Relaxed structures from a DFT study of Pb on Si's site in Si2ON2 (Cmc21)

They can include metastable forms and reference structures, such as a clean host or a free molecule. Learned potentials proposed many of the starting structures, and made any amorphous part.

A periodic cell (N32O16PbSi31), relaxed in r2SCAN:
80
Lattice="8.8846 -5.5009 0 -8.8846 -5.5009 0 0 -5.5009 -9.712" pbc="T T T"
Si -2.994 -12.874 -9.706
Si -1.563 -10.181 -9.691
Si 7.103 -10.078 -9.653
Si -2.806 -7.396 -9.702
O 4.531 -12.425 -9.551
O -4.554 -12.437 -9.536
O 0.021 -9.892 -9.439
O -0.402 -14.83 -9.223
N 1.956 -11.742 -8.982
N 2.587 -9.031 -8.986
N 6.033 -8.927 -8.951
N -1.993 -11.685 -8.942
N 6.999 -11.649 -8.939
N -6.048 -8.879 -8.926
N -2.479 -8.914 -8.936
N 1.735 -6.454 -8.93
Si 1.58 -11.888 -7.306
Si -1.557 -11.842 -7.283
Si -5.892 -9.099 -7.256
Si 2.851 -9.124 -7.284
Si 1.543 -6.39 -7.257
Si -1.574 -6.284 -7.25
Si -2.809 -9.073 -7.249
Si 5.919 -9.053 -7.238
O 0.006 -12.233 -7.079
O -4.35 -9.449 -6.89
O 4.389 -9.426 -6.865
O -0.026 -6.592 -6.883
N 1.9 -10.359 -6.566
N -6.894 -10.348 -6.583
N 2.542 -13.1 -6.545
N -2.516 -13.048 -6.516
N -1.849 -10.308 -6.524
N 6.9 -10.28 -6.524
N 2.491 -7.607 -6.541
N -2.493 -7.543 -6.519
Si 1.598 -10.204 -4.878
Si -5.995 -7.471 -4.883
Si 2.908 -7.443 -4.892
Si -1.567 -4.653 -4.86
Si 1.587 -4.711 -4.9
Si -1.521 -10.152 -4.841
Si -2.859 -7.407 -4.844
Si 6.039 -7.393 -4.836
O 0.02 -4.365 -4.661
O 0.046 -9.827 -4.57
O -4.437 -7.12 -4.584
O 4.463 -7.066 -4.603
N 1.907 -11.764 -4.193
N 2.596 -8.971 -4.184
N -1.924 -11.651 -4.081
N -6.369 -8.984 -4.135
N -2.455 -8.91 -4.091
N 6.438 -8.897 -4.084
N -1.956 -6.153 -4.086
N 1.945 -6.226 -4.131
Si 2.95 -9.088 -2.517
Si -7.311 -6.395 -2.526
Si 1.573 -6.381 -2.453
Si 2.861 -3.63 -2.458
Si -2.879 -9.062 -2.432
Si -1.573 -6.336 -2.414
Si 7.322 -6.298 -2.404
Si -2.806 -3.565 -2.415
O 0.008 -12.122 -2.167
O -4.446 -9.422 -2.215
O 4.505 -9.39 -2.187
O -0.002 -6.711 -2.203
N 1.972 -10.351 -1.964
N -6.428 -7.629 -1.71
N -2.537 -7.553 -1.655
N 2.521 -7.617 -1.691
N 6.452 -7.569 -1.653
N 1.944 -4.873 -1.694
N -1.905 -4.818 -1.656
N -1.972 -10.299 -1.638
Pb 1.375 -10.085 -0.045
Si 2.989 -7.39 -0.027
Si 1.591 -4.73 -0.011
Si 2.811 -1.99 -0.026

A periodic cell (N32O16PbSi31, charge +2), relaxed in r2SCAN:
80
Lattice="8.8846 -5.5009 0 -8.8846 -5.5009 0 0 -5.5009 -9.712" pbc="T T T"
Si 2.978 -12.865 -9.667
Si 1.581 -10.17 -9.707
O 4.533 -12.458 -9.5
O -4.411 -12.527 -9.449
O 0.02 -9.806 -9.45
N -1.872 -11.712 -8.96
N 6.957 -11.723 -8.953
N -2.51 -8.978 -8.953
N 2.573 -8.966 -8.951
N -2.6 -14.435 -8.932
N 2.587 -14.347 -8.941
N 1.948 -11.669 -8.949
N 1.919 -6.346 -8.929
Si -1.542 -11.83 -7.267
Si 1.591 -11.808 -7.257
Si -2.87 -9.097 -7.268
Si -5.992 -9.032 -7.293
Si -1.575 -6.33 -7.254
Si 2.872 -9.071 -7.247
Si 5.993 -9.071 -7.212
Si 1.566 -6.283 -7.166
O 0.004 -6.651 -7.071
O 0.022 -12.187 -7.036
O -4.433 -9.413 -7
O 4.435 -9.415 -6.971
N -2.495 -13.061 -6.527
N 2.535 -13.025 -6.507
N -6.956 -10.26 -6.528
N -1.912 -10.319 -6.532
N 1.916 -10.282 -6.514
N 6.961 -10.311 -6.531
N -2.497 -7.569 -6.534
N 2.538 -7.524 -6.532
Si -1.555 -10.169 -4.858
Si -2.864 -7.41 -4.861
Si 6.016 -7.415 -4.853
Si 1.576 -10.149 -4.823
Si -5.992 -7.379 -4.838
Si 2.897 -7.383 -4.846
Si -1.554 -4.664 -4.845
Si 1.58 -4.619 -4.843
O 0.002 -9.819 -4.572
O -4.418 -7.064 -4.574
O 4.459 -7.056 -4.589
O 0.006 -4.316 -4.591
N -1.944 -11.678 -4.114
N 1.954 -11.659 -4.08
N -6.372 -8.896 -4.101
N -2.504 -8.931 -4.118
N 2.529 -8.892 -4.112
N 6.37 -8.941 -4.11
N -1.903 -6.19 -4.109
N 1.957 -6.145 -4.104
Si -2.911 -9.05 -2.478
Si 7.299 -6.387 -2.465
Si 2.899 -9.064 -2.435
Si -7.356 -6.292 -2.398
Si -1.544 -6.336 -2.44
Si 1.599 -6.291 -2.434
Si -2.869 -3.619 -2.437
Si 2.85 -3.543 -2.441
O -0.032 -12.202 -2.247
O 0.031 -6.695 -2.155
O -4.462 -9.355 -2.144
O 4.445 -9.432 -2.15
N 1.767 -10.197 -1.854
N -2.053 -10.365 -1.691
N -2.457 -7.592 -1.667
N 6.398 -7.614 -1.681
N -6.382 -7.533 -1.666
N -1.922 -4.842 -1.672
N 1.942 -4.788 -1.671
N 2.487 -7.554 -1.63
Pb 0.56 -8.948 -0.325
Si -2.849 -7.379 -0.009
O -7.842 -5.898 -0.046
Si 6.757 -4.789 -0.038
Si -1.538 -4.683 0
Si -2.843 -2.004 -0.018
Si 2.981 -2.024 -0.046

A periodic cell (N32O16PbSi31, charge +2, atomic moments summing to 1.5 μB), relaxed in r2SCAN:
80
Lattice="8.8846 -5.5009 0 -8.8846 -5.5009 0 0 -5.5009 -9.712" pbc="T T T"
Si 2.975 -12.854 -9.686
Si -1.532 -10.184 -9.71
Si 1.586 -10.159 -9.711
O -7.998 -11.383 -9.605
O -4.427 -12.508 -9.461
O 4.533 -12.475 -9.515
O 0.025 -9.813 -9.44
N 2.564 -14.332 -8.957
N -1.883 -11.706 -8.959
N 1.974 -11.654 -8.955
N -2.5 -8.975 -8.953
N 2.574 -8.955 -8.962
N -2.603 -14.422 -8.931
N 6.939 -11.714 -8.938
N 1.883 -6.357 -8.884
Si -1.54 -11.827 -7.271
Si 1.598 -11.815 -7.272
Si -6.002 -9.056 -7.306
Si -2.876 -9.099 -7.272
Si 2.876 -9.074 -7.261
Si 5.994 -9.065 -7.211
Si -1.583 -6.333 -7.243
Si 1.548 -6.324 -7.153
O 0.027 -12.189 -7.059
O -4.442 -9.442 -7.034
O 4.438 -9.416 -6.978
O -0.017 -6.676 -7.002
N -2.491 -13.055 -6.524
N 2.535 -13.044 -6.521
N -6.964 -10.28 -6.537
N -1.908 -10.314 -6.532
N 1.922 -10.29 -6.529
N 6.96 -10.307 -6.529
N -2.526 -7.568 -6.535
N 2.54 -7.545 -6.517
Si -1.551 -10.16 -4.859
Si -5.991 -7.388 -4.853
Si -2.871 -7.405 -4.859
Si 1.584 -4.627 -4.85
Si 1.578 -10.15 -4.846
Si 2.907 -7.387 -4.845
Si 6.027 -7.41 -4.85
Si -1.547 -4.663 -4.848
O 0.01 -9.807 -4.572
O -4.426 -7.06 -4.567
O 4.467 -7.063 -4.579
O 0.014 -4.321 -4.59
N -1.939 -11.668 -4.114
N 1.94 -11.667 -4.107
N -6.368 -8.9 -4.105
N -2.504 -8.926 -4.115
N 2.546 -8.907 -4.119
N 6.392 -8.933 -4.108
N -1.907 -6.186 -4.109
N 1.96 -6.152 -4.108
Si -2.916 -9.041 -2.474
Si 2.953 -9.044 -2.454
Si 7.298 -6.37 -2.461
Si -7.349 -6.307 -2.428
Si -1.538 -6.338 -2.44
Si 1.598 -6.294 -2.439
Si -2.831 -3.611 -2.436
Si 2.845 -3.541 -2.44
O -0.028 -12.158 -2.248
O 0.035 -6.708 -2.164
O 4.485 -9.424 -2.147
O -4.467 -9.344 -2.14
N 1.847 -10.211 -1.887
N -2.063 -10.357 -1.684
N -2.465 -7.582 -1.666
N 6.421 -7.608 -1.675
N -6.398 -7.528 -1.664
N -1.898 -4.84 -1.673
N 1.934 -4.787 -1.679
N 2.506 -7.55 -1.649
Pb 0.577 -9.025 -0.302
Si -2.865 -7.367 -0.01
Si 6.745 -4.783 -0.029
Si -2.835 -2.002 -0.015
Si 2.95 -1.982 -0.035

A periodic cell (N32O16PbSi31, charge +4), relaxed in r2SCAN:
80
Lattice="8.8846 -5.5009 0 -8.8846 -5.5009 0 0 -5.5009 -9.712" pbc="T T T"
Pb 0.035 -13.486 -9.686
Si -2.905 -12.928 -9.668
Si -1.554 -10.226 -9.695
Si 7.201 -10.319 -9.637
O 4.496 -12.778 -9.496
O -4.485 -12.509 -9.394
O 0.033 -10.003 -9.426
O -0.141 -15.609 -9.253
N -6.277 -9.127 -9.18
N 2.057 -11.749 -8.975
N 2.502 -8.995 -8.956
N -2.563 -14.448 -8.938
N 6.772 -11.763 -8.886
N -1.954 -11.729 -8.914
N -2.436 -9.008 -8.92
Si 1.63 -11.865 -7.286
Si -5.993 -9.186 -7.33
Si -2.857 -9.154 -7.262
Si 2.885 -9.139 -7.253
Si -1.694 -6.394 -7.262
O 0.04 -12.232 -7.182
Si -1.565 -11.85 -7.224
Si 6.026 -9.103 -7.237
O -0.081 -6.825 -7.156
O -4.447 -9.552 -7.134
O 4.443 -9.4 -7.006
Si 1.399 -6.419 -6.908
N 2.517 -13.154 -6.58
N -7.015 -10.352 -6.588
N -2.45 -13.108 -6.488
N -1.915 -10.358 -6.475
N 1.949 -10.367 -6.514
N 6.931 -10.373 -6.516
N -2.555 -7.648 -6.489
N 2.506 -7.603 -6.537
Si -6.005 -7.422 -4.869
Si 1.544 -4.644 -4.874
Si -1.552 -10.185 -4.8
Si 1.572 -10.183 -4.83
Si -2.897 -7.475 -4.824
Si 2.956 -7.43 -4.849
Si 6.08 -7.437 -4.814
Si -1.595 -4.71 -4.849
O 0.022 -9.808 -4.57
O -4.458 -7.108 -4.581
O 4.497 -7.075 -4.594
O -0.014 -4.379 -4.612
N 1.943 -6.19 -4.192
N -1.861 -11.714 -4.06
N 6.403 -8.962 -4.088
N -6.379 -8.946 -4.144
N 2.548 -8.945 -4.106
N -1.966 -6.221 -4.104
N 1.976 -11.667 -4.032
N -2.53 -8.976 -4.046
Si 3.006 -9.008 -2.471
Si -1.603 -6.349 -2.453
Si 1.554 -6.323 -2.529
Si 2.853 -3.629 -2.497
Si -2.884 -9.116 -2.379
Si 7.359 -6.322 -2.384
Si -2.771 -3.594 -2.417
O -0.003 -6.717 -2.276
Si -7.266 -6.304 -2.348
O 0.068 -11.971 -2.057
O 4.524 -9.352 -2.129
O -4.483 -9.338 -2.061
N -6.391 -7.608 -1.682
N 2.505 -7.537 -1.743
N -1.903 -4.865 -1.655
N 1.921 -4.843 -1.72
N -2.008 -10.359 -1.615
N -2.475 -7.594 -1.613
N 6.516 -7.62 -1.645
N 2.226 -10.284 -1.449
Si 3.132 -2.291 -0.181
Si 2.981 -7.423 -0.119
N -6.579 -4.748 -0.128
Si 1.576 -4.755 -0.04
Si -2.807 -2.041 0

A periodic cell (N32O16PbSi31, charge -2), relaxed in r2SCAN:
80
Lattice="8.8846 -5.5009 0 -8.8846 -5.5009 0 0 -5.5009 -9.712" pbc="T T T"
Si -1.541 -10.231 -9.684
Si -2.787 -7.448 -9.698
O 4.544 -12.526 -9.617
O -4.61 -12.274 -9.587
Si 6.966 -10.053 -9.516
O 0.043 -9.948 -9.43
N 5.687 -8.953 -9.11
N -1.992 -11.744 -8.952
N 2.049 -11.703 -9
N 2.58 -8.952 -9.009
N -6.153 -8.899 -8.964
N 1.68 -6.34 -8.982
N 6.915 -11.682 -8.9
N -2.449 -8.964 -8.932
O -1.062 -14.837 -8.283
Si 6.106 -9.083 -7.354
Si -1.496 -11.871 -7.301
Si 1.679 -11.848 -7.331
Si -5.93 -9.12 -7.333
Si -2.819 -9.13 -7.252
Si 2.945 -9.053 -7.318
Si 1.516 -6.349 -7.331
Si -1.607 -6.311 -7.22
O 0.091 -12.134 -7.125
O -4.374 -9.489 -6.964
O 4.482 -9.251 -6.892
O -0.045 -6.59 -6.89
N 2.584 -13.101 -6.572
N -6.91 -10.338 -6.585
N 2.03 -10.333 -6.585
N 2.473 -7.565 -6.566
N -2.362 -13.104 -6.512
N -1.864 -10.359 -6.517
N -2.468 -7.63 -6.496
N 6.69 -10.439 -6.394
Si 1.675 -10.192 -4.906
Si -5.986 -7.494 -4.907
Si 2.931 -7.425 -4.926
Si 6.088 -7.42 -4.861
Si 1.571 -4.723 -4.922
Si -1.485 -10.183 -4.844
Si -2.835 -7.457 -4.83
Si -1.611 -4.711 -4.839
O 4.507 -7.055 -4.683
O -0.011 -4.424 -4.685
O 0.094 -9.846 -4.643
O -4.418 -7.201 -4.577
N 1.952 -11.757 -4.23
N 2.638 -8.948 -4.189
N -1.902 -11.665 -4.054
N -6.406 -8.986 -4.148
N -2.399 -8.947 -4.062
N 6.481 -8.902 -4.066
N 1.968 -6.22 -4.133
N -1.955 -6.204 -4.048
Si 2.998 -9.101 -2.504
Si 1.592 -6.382 -2.458
Si -7.21 -6.332 -2.533
Si 2.855 -3.623 -2.474
Si -2.87 -9.085 -2.406
Si -1.568 -6.364 -2.395
Si 7.382 -6.268 -2.37
Si -2.734 -3.544 -2.404
O -4.446 -9.456 -2.292
O 0.08 -12.019 -2.213
O 4.579 -9.271 -2.181
O 0.011 -6.728 -2.198
N 2.195 -10.403 -1.922
N -6.422 -7.638 -1.735
N -2.568 -7.552 -1.663
N 2.529 -7.61 -1.716
N 1.941 -4.863 -1.705
N -1.877 -4.835 -1.652
N -1.967 -10.293 -1.558
N 6.577 -7.579 -1.623
Pb 0.945 -9.869 -0.166
Si -3.109 -7.37 -0.019
Si 2.982 -7.448 -0.042
Si 1.639 -4.699 -0.012
Si 2.748 -1.867 -0.042

A periodic cell (N32O16PbSi31, charge -3, atomic moments summing to 0.6 μB), relaxed in r2SCAN:
80
Lattice="8.8846 -5.5009 0 -8.8846 -5.5009 0 0 -5.5009 -9.712" pbc="T T T"
Si -1.589 -10.273 -9.68
Si -2.816 -7.511 -9.71
O 4.567 -12.421 -9.638
Si 7.195 -10.239 -9.551
O -4.546 -12.419 -9.547
O -0.009 -9.937 -9.441
N 6.027 -9.013 -9.083
N -1.957 -11.802 -8.955
N -7.164 -11.664 -9.002
N 2.06 -11.635 -9.002
N 2.498 -8.871 -9.016
N -6.014 -8.84 -8.954
N -2.547 -9.046 -8.947
N -1.913 -6.346 -8.935
O 7.846 -9.903 -7.905
Si 1.528 -6.243 -7.355
Si -1.491 -11.924 -7.298
Si 1.691 -11.794 -7.33
Si 6.152 -9.213 -7.323
Si -5.884 -9.052 -7.32
Si 2.919 -8.979 -7.342
Si -1.523 -6.181 -7.261
Si -2.799 -9.124 -7.237
O 0.111 -12.145 -7.137
O 4.475 -9.198 -7.048
O -4.355 -9.437 -6.863
O 0.011 -6.571 -6.832
N 2.603 -13.026 -6.558
N 2.008 -10.264 -6.589
N -6.9 -10.246 -6.574
N 2.49 -7.485 -6.588
N -2.302 -13.205 -6.512
N -1.884 -10.418 -6.535
N -2.355 -7.649 -6.516
N -2.463 -5.085 -6.253
Si -1.52 -10.232 -4.858
Si 1.648 -10.135 -4.908
Si -2.807 -7.485 -4.875
Si 6.083 -7.491 -4.883
Si -5.976 -7.419 -4.889
Si 2.916 -7.362 -4.944
Si 1.534 -4.646 -4.929
Si -1.675 -4.78 -4.813
O 0.055 -9.86 -4.657
O 4.511 -7.07 -4.723
O -0.072 -4.411 -4.743
O -4.392 -7.197 -4.592
N 1.991 -11.666 -4.191
N 2.583 -8.871 -4.193
N -1.905 -11.74 -4.104
N -2.45 -9.005 -4.089
N -6.475 -8.893 -4.129
N 1.98 -6.137 -4.135
N 6.409 -8.969 -4.048
N -1.909 -6.284 -4.018
Si 2.908 -9.049 -2.498
Si -7.304 -6.251 -2.503
Si 1.616 -6.303 -2.457
Si 2.814 -3.515 -2.459
Si -2.895 -9.155 -2.423
Si -1.55 -6.422 -2.377
Si 7.313 -6.364 -2.411
Si -2.832 -3.637 -2.4
O 0.016 -12.14 -2.264
O -4.501 -9.382 -2.275
O 4.471 -9.409 -2.195
O 0.05 -6.697 -2.167
N 1.892 -10.229 -1.933
N 6.498 -7.676 -1.651
N -2.513 -7.638 -1.663
N -6.416 -7.508 -1.722
N 2.595 -7.511 -1.726
N 1.897 -4.77 -1.706
N -2.071 -10.425 -1.638
N -1.941 -4.907 -1.642
Pb 0.789 -9.425 -0.167
Si -3.025 -7.467 -0.015
Si 3.022 -7.38 -0.029
Si 1.595 -4.639 -0.012
Si 2.733 -1.771 -0.02

A periodic cell (N32O16PbSi31, charge -1, atomic moments summing to 0.8 μB), relaxed in r2SCAN:
80
Lattice="8.8846 -5.5009 0 -8.8846 -5.5009 0 0 -5.5009 -9.712" pbc="T T T"
Si -3.058 -12.848 -9.696
Si -1.547 -10.18 -9.68
Si -2.796 -7.385 -9.698
O 4.528 -12.47 -9.606
O -4.603 -12.38 -9.563
Si 7.046 -10.017 -9.569
O 0.043 -9.932 -9.43
N 1.975 -11.772 -8.992
N 2.592 -9.039 -8.996
N -6.069 -8.933 -8.959
N 1.698 -6.44 -8.959
O -0.597 -14.742 -8.883
N -2.02 -11.676 -8.934
N 6.939 -11.619 -8.91
N -2.443 -8.9 -8.927
N 5.868 -8.911 -8.948
Si 1.591 -11.914 -7.321
Si -1.555 -11.837 -7.282
Si -5.902 -9.138 -7.313
Si 2.828 -9.123 -7.293
Si 1.523 -6.382 -7.307
Si -2.807 -9.067 -7.246
Si 5.876 -9.03 -7.224
Si -1.596 -6.26 -7.238
O 0.008 -12.218 -7.085
O -4.347 -9.455 -6.92
O -0.047 -6.558 -6.883
O 4.356 -9.391 -6.806
N 2.54 -13.138 -6.568
N -6.873 -10.376 -6.586
N 1.907 -10.384 -6.58
N 2.442 -7.617 -6.552
N -2.514 -13.031 -6.508
N -1.842 -10.298 -6.515
N 6.84 -10.273 -6.5
N -2.493 -7.541 -6.505
Si 1.623 -10.237 -4.887
Si -5.998 -7.519 -4.909
Si 2.9 -7.467 -4.912
Si 1.598 -4.748 -4.918
Si -1.565 -4.639 -4.861
Si -1.503 -10.135 -4.834
Si -2.857 -7.399 -4.834
Si 6.048 -7.364 -4.825
O 0.029 -4.394 -4.685
O 0.072 -9.841 -4.569
O -4.443 -7.155 -4.59
O 4.46 -7.075 -4.626
N 1.899 -11.814 -4.234
N 2.622 -9 -4.2
N -6.358 -9.027 -4.145
N -2.415 -8.885 -4.068
N 6.507 -8.851 -4.076
N 1.939 -6.258 -4.136
N -1.98 -6.128 -4.072
N -1.937 -11.612 -4.05
Si 3.015 -9.124 -2.53
Si -7.23 -6.407 -2.543
Si 1.576 -6.424 -2.46
Si 2.869 -3.673 -2.466
Si -2.866 -9.046 -2.41
Si -1.578 -6.324 -2.405
Si 7.371 -6.239 -2.375
Si -2.724 -3.513 -2.41
O 0.064 -12.026 -2.203
O -4.428 -9.452 -2.243
O 4.591 -9.274 -2.214
O -0.012 -6.73 -2.215
N 2.259 -10.479 -1.968
N -6.45 -7.699 -1.721
N 2.511 -7.662 -1.71
N 1.96 -4.92 -1.699
N -1.866 -4.796 -1.651
N -1.943 -10.25 -1.583
N -2.563 -7.525 -1.642
N 6.546 -7.535 -1.628
Pb 1.168 -10.011 -0.173
Si 2.982 -7.46 -0.038
Si 1.619 -4.758 -0.015
Si 2.763 -1.965 -0.034

A periodic cell (N32O16PbSi31, charge +1, atomic moments summing to 0.8 μB), relaxed in r2SCAN:
80
Lattice="8.8846 -5.5009 0 -8.8846 -5.5009 0 0 -5.5009 -9.712" pbc="T T T"
Si 2.949 -12.885 -9.692
Si 1.596 -10.18 -9.711
O 0.787 -6.126 -9.588
O -4.44 -12.502 -9.465
O 4.506 -12.484 -9.494
O 0.034 -9.808 -9.45
N -1.903 -11.669 -8.962
N 1.947 -11.683 -8.957
N 2.604 -8.992 -8.965
N -2.482 -8.926 -8.956
N -2.607 -14.393 -8.937
N 2.595 -14.366 -8.941
N 6.929 -11.664 -8.94
N 1.876 -6.421 -8.872
Si -1.547 -11.803 -7.278
Si 1.591 -11.823 -7.271
Si -5.992 -9.052 -7.293
Si -2.863 -9.066 -7.278
Si 2.88 -9.087 -7.259
Si -1.578 -6.301 -7.252
Si 5.992 -9.044 -7.227
Si 1.56 -6.328 -7.152
O 0.013 -12.18 -7.052
O -4.424 -9.411 -7.016
O 4.445 -9.412 -6.961
O -0.015 -6.646 -6.988
N -2.503 -13.031 -6.532
N 2.525 -13.05 -6.514
N -6.944 -10.289 -6.528
N -1.901 -10.286 -6.538
N 1.927 -10.303 -6.524
N 6.967 -10.276 -6.532
N 2.539 -7.556 -6.519
N -2.515 -7.539 -6.535
Si -1.541 -10.14 -4.863
Si -2.871 -7.389 -4.859
Si 6.02 -7.385 -4.857
Si 1.596 -10.158 -4.829
Si -6.007 -7.396 -4.846
Si 2.909 -7.402 -4.846
Si -1.553 -4.639 -4.847
Si 1.585 -4.642 -4.845
O 0.021 -9.803 -4.59
O -4.432 -7.074 -4.58
O 4.463 -7.032 -4.591
O 0.014 -4.322 -4.594
N 1.947 -11.68 -4.104
N -1.949 -11.643 -4.122
N -6.371 -8.916 -4.104
N -2.487 -8.903 -4.116
N 2.566 -8.91 -4.136
N 6.392 -8.904 -4.109
N -1.927 -6.158 -4.106
N 1.951 -6.168 -4.108
Si 2.891 -9.083 -2.453
Si -2.908 -9.032 -2.473
Si 7.302 -6.349 -2.47
Si -7.343 -6.278 -2.415
Si -1.547 -6.315 -2.437
Si 1.592 -6.319 -2.433
Si -2.863 -3.582 -2.436
Si 2.843 -3.552 -2.438
O -0.029 -12.176 -2.291
O 4.458 -9.411 -2.171
O -4.462 -9.347 -2.164
O 0.019 -6.688 -2.171
N 1.835 -10.227 -1.837
N -2.043 -10.336 -1.697
N -2.48 -7.56 -1.669
N 2.5 -7.566 -1.653
N 6.398 -7.574 -1.681
N -6.408 -7.549 -1.67
N -1.911 -4.808 -1.677
N 1.944 -4.809 -1.679
Pb 0.684 -9.33 -0.232
Si -2.874 -7.349 -0.01
Si 6.911 -4.701 -0.033
Si -1.532 -4.65 -0.004
Si 2.943 -2.007 -0.043
Si -2.848 -1.947 -0.017

A periodic cell (N32O16PbSi31, charge +3, atomic moments summing to 0.5 μB), relaxed in r2SCAN:
80
Lattice="8.8846 -5.5009 0 -8.8846 -5.5009 0 0 -5.5009 -9.712" pbc="T T T"
Pb 0.003 -13.43 -9.691
Si -3.001 -12.934 -9.678
Si 1.585 -10.261 -9.703
Si 7.191 -10.298 -9.665
Si -1.567 -10.242 -9.699
Si 2.835 -7.539 -9.614
O 4.516 -12.729 -9.521
O -4.55 -12.521 -9.368
O 0.02 -10.054 -9.406
O -0.143 -15.568 -9.325
N -6.245 -9.116 -9.171
N -2.584 -14.448 -8.949
N 2.057 -11.77 -8.938
N 6.822 -11.759 -8.907
N -2.009 -11.736 -8.926
N -2.429 -8.999 -8.939
N 2.49 -9.035 -8.895
Si 1.611 -11.894 -7.256
Si -5.972 -9.193 -7.313
Si -2.817 -9.125 -7.273
Si 1.573 -6.46 -7.266
Si -1.58 -6.385 -7.291
O 0.01 -12.24 -7.187
Si -1.6 -11.861 -7.242
Si 2.896 -9.189 -7.216
Si 6.019 -9.128 -7.249
O 0.017 -6.783 -7.211
O -4.409 -9.469 -7.128
O 4.458 -9.495 -6.986
N -6.917 -10.419 -6.614
N -6.403 -7.686 -6.551
N -2.487 -13.115 -6.501
N -1.913 -10.361 -6.491
N 1.956 -10.415 -6.47
N 6.977 -10.369 -6.543
N 2.528 -7.655 -6.513
N -2.462 -7.632 -6.507
Si -2.872 -7.466 -4.856
Si -1.559 -4.715 -4.875
Si 1.585 -4.696 -4.905
Si -1.557 -10.19 -4.813
Si 1.578 -10.212 -4.799
Si -6.012 -7.454 -4.841
Si 6.06 -7.453 -4.823
Si 2.924 -7.444 -4.85
O 0.022 -4.409 -4.662
O 0.02 -9.856 -4.562
O -4.447 -7.133 -4.649
O 4.481 -7.135 -4.568
N 1.979 -6.193 -4.151
N -1.894 -11.714 -4.078
N -2.51 -8.963 -4.065
N 2.521 -8.955 -4.08
N 6.441 -8.967 -4.1
N -6.416 -8.949 -4.091
N -1.968 -6.21 -4.11
N 2.005 -11.682 -3.987
Si 3.008 -8.993 -2.462
Si -1.612 -6.352 -2.459
Si 1.564 -6.305 -2.508
Si -2.918 -9.101 -2.404
Si 7.336 -6.301 -2.403
Si -2.757 -3.593 -2.433
Si 2.818 -3.583 -2.41
O -0.006 -6.71 -2.287
Si -7.272 -6.309 -2.313
O 4.534 -9.338 -2.151
O 0.045 -11.896 -2.084
O -4.5 -9.328 -2.133
N 6.531 -7.62 -1.66
N 2.498 -7.535 -1.717
N -1.903 -4.865 -1.661
N 1.915 -4.843 -1.669
N -2.055 -10.352 -1.633
N -2.508 -7.583 -1.622
N -6.474 -7.593 -1.549
N 2.238 -10.265 -1.435
Si 2.993 -7.414 -0.101
N -6.561 -4.717 -0.128
Si -2.787 -2.025 -0.011

A periodic cell (N32O16PbSi31, charge -4), relaxed in r2SCAN:
80
Lattice="8.8846 -5.5009 0 -8.8846 -5.5009 0 0 -5.5009 -9.712" pbc="T T T"
Si -1.562 -10.29 -9.684
Si -2.798 -7.517 -9.697
Si 2.774 -7.28 -9.711
O -4.488 -12.46 -9.585
O 4.569 -12.49 -9.562
Si 7.34 -10.258 -9.587
O 0.019 -9.942 -9.45
N 6.097 -9.055 -9.086
N 2.757 -14.356 -8.962
N -1.93 -11.817 -8.959
N 2.099 -11.616 -8.987
N -2.518 -9.064 -8.954
N 2.56 -8.895 -9.018
N 1.776 -6.218 -8.98
N -1.868 -6.356 -8.94
O 7.869 -9.922 -7.826
Si 1.549 -6.259 -7.368
Si -1.483 -11.938 -7.3
Si 1.709 -11.782 -7.325
Si 6.215 -9.256 -7.336
Si -5.926 -9.059 -7.343
Si -2.806 -9.136 -7.251
Si 2.96 -8.982 -7.337
Si -1.493 -6.177 -7.26
O 0.124 -12.124 -7.132
O 4.515 -9.209 -7.058
O -4.374 -9.433 -6.916
O 0.032 -6.6 -6.82
N -6.903 -10.256 -6.566
N 2.034 -10.26 -6.572
N 2.514 -7.495 -6.572
N -2.278 -13.23 -6.517
N 2.587 -13.03 -6.546
N -1.902 -10.438 -6.541
N -2.352 -7.669 -6.525
N -2.489 -5.131 -6.235
Si -1.524 -10.249 -4.867
Si 1.653 -10.123 -4.892
Si -2.819 -7.502 -4.892
Si 6.101 -7.521 -4.893
Si -5.997 -7.403 -4.874
Si 2.941 -7.363 -4.939
Si 1.536 -4.647 -4.931
Si -1.683 -4.813 -4.812
O 0.049 -9.855 -4.677
O 4.538 -7.083 -4.718
O -0.077 -4.445 -4.726
O -4.403 -7.206 -4.597
N 2.587 -8.86 -4.178
N -1.876 -11.774 -4.128
N 2 -11.637 -4.144
N -2.47 -9.029 -4.107
N -6.506 -8.874 -4.12
N 2.032 -6.116 -4.141
N 6.402 -8.998 -4.044
N -1.922 -6.313 -4.018
Si 2.898 -9.036 -2.477
Si 1.678 -6.273 -2.47
Si 2.802 -3.466 -2.455
Si -2.894 -9.179 -2.432
Si -1.521 -6.439 -2.39
Si 7.293 -6.388 -2.424
Si -7.334 -6.192 -2.438
Si -2.848 -3.67 -2.394
O -0.003 -12.148 -2.256
O -4.509 -9.308 -2.283
O 0.095 -6.646 -2.258
O 4.454 -9.475 -2.189
N 1.789 -10.133 -1.905
N 2.701 -7.453 -1.756
N -2.139 -10.48 -1.671
N -2.438 -7.678 -1.664
N 6.476 -7.702 -1.654
N -6.417 -7.467 -1.705
N 1.92 -4.745 -1.701
N -1.932 -4.932 -1.644
Pb 0.541 -8.931 -0.336
Si -2.969 -7.515 -0.017
Si 3.004 -7.404 -0.018
Si 1.632 -4.635 -0.005
